Mg10RhNi3 (P63/mmc)

The starting structure is that of Mg5Rh2 (P63/mmc), with the Rh on one of its sites replaced by Ni.

VASP relaxed the atoms and the lattice in PBE, with PBE PAW potentials (Mg, Ni_pv, Rh_pv), a 520 eV cutoff, Gaussian smearing of 0.1 eV and 4×4×3 k-points along the computed cell's own vectors. The spins are collinear and spin–orbit coupling is left out, so no moment has an orbital part. An atom's moment is the part within a sphere round it, so the atoms' moments needn't add up to the cell's.

Computing times, on virtual CPUs of a shared server
Method | k-points | Work | Runs | Total CPU time
PBE (VASP) | 4×4×3 | 1 cell of 28 atoms, relaxed | 5 | 2.5 h
A total includes any relaxation, mostly from another method's geometry, and further runs for band edges, spin states, other properties or references, whose cells and meshes can differ.

The PBE formation energy is against the pure elements, each relaxed by the same method, and has no fitted corrections. In a test on known compounds, such values lay typically 0.05 eV per atom from measured enthalpies, and over 0.18 in one case of ten. It doesn't show whether the crystal is stable against other compounds.

The crystal is hexagonal, P63/mmc (No. 194), with a = 8.418 Å, c = 8.205 Å. These and the sites are of the conventional cell, and the computed one has 28 atoms.

Element | Site | Position | Spin moment in PBE (μB)
Mg | 2a | 0, 0, 0 | 0.00
Mg | 6h | 0.0774, 0.5387, 1/4 | 0.00
Mg | 12k | 0.3870, 0.1935, 0.0597 | 0.00
Ni | 6h | 0.1154, 0.2308, 1/4 | 0.00
Rh | 2d | 2/3, 1/3, 1/4 | 0.00

Net spin moment of the 28-atom cell: PBE gives 0.00 μB
Formation energy: PBE gives −0.168 eV/atom
Volume: PBE gives 17.98 Å³ per atom

In PBE the state given has no atom with a moment of 0.1 μB or more, and no gap or one of under 0.1 eV. Its spins started with sizes of 1.5 μB on Ni. The crystal was first relaxed from a start with parallel spins, and two other patterns of signs were then tried at that geometry. Both ended with much the same moments as the first. An order that wasn't tried may lie lower. The relaxation kept the symmetry of the atoms and their starting spins. Any distortions of under 0.02 Å were then averaged out.